Computed properties of NbBiO5 (Cc)

NbBiO5 was modelled from NbSbO5 (Cc; itself made from Nb2O5 by substitution) by replacing Sb by Bi.

Method
PBE: plane-wave DFT (Quantum ESPRESSO), gave the structure
r2SCANh: hybrid DFT (VASP), at the PBE geometry
SevenNet-l3i5: machine-learned potential, relaxed for itself
r2SCAN: meta-GGA DFT (VASP), at the PBE geometry

Computing times, on virtual CPUs of a shared server
Method | k-points | One run
PBE (Quantum ESPRESSO) | 6×6×5 | 4.2 min on 8 CPUs
r2SCAN (VASP) | 6×6×5 | not given
r2SCANh (VASP) | 3×3×3 | not given
SevenNet-l3i5 | n/a | 1.1 s on 1 CPU
One run is the wall time to compute the 14-atom cell from scratch, at fixed geometry with those k-points, plus any analysis of its bands, orbitals and charges, which differs between methods.

Spin-orbit coupling is left out of the properties listed below, though the crystal holds Bi.

Structure
The crystal is monoclinic, Cc (No. 9), with a = 13.463 Å, b = 5.034 Å, c = 5.663 Å, β = 103.0°. Its sites are O 4a (0.1979, 0.057, 0.611), 4a (0.2934, 0.408, 0.368), 4a (0.0041, 0.109, 0.240), 4a (0.1155, 0.540, 0.489), 4a (0.4038, 0.100, 0.065); Nb 4a (0.1329, 0.245, 0.257); Bi 4a (0.3525, 0.240, 0.719). Nb has 6 O at 1.84 to 2.26 Å; Bi has 6 O at 2.05 to 2.23 Å.

Stability
At 0 K, SevenNet-l3i5 finds no imaginary vibration in a supercell of 28 atoms.

Properties
Band gap (eV): PBE gives 0.70, r2SCANh gives 1.63, r2SCAN gives 0.97
Formation energy (eV/atom): PBE gives −1.650, SevenNet-l3i5 gives −1.586
Volume per atom (Å³): PBE gives 13.35, SevenNet-l3i5 gives 13.54
Bulk modulus (GPa): SevenNet-l3i5 gives 86
Harmonic-mean electron mass (m_e): PBE gives 0.724
Harmonic-mean hole mass (m_e): PBE gives 2.29

In PBE the gap is direct; the valence edge is mainly O p; the conduction edge is mainly O p and Bi s.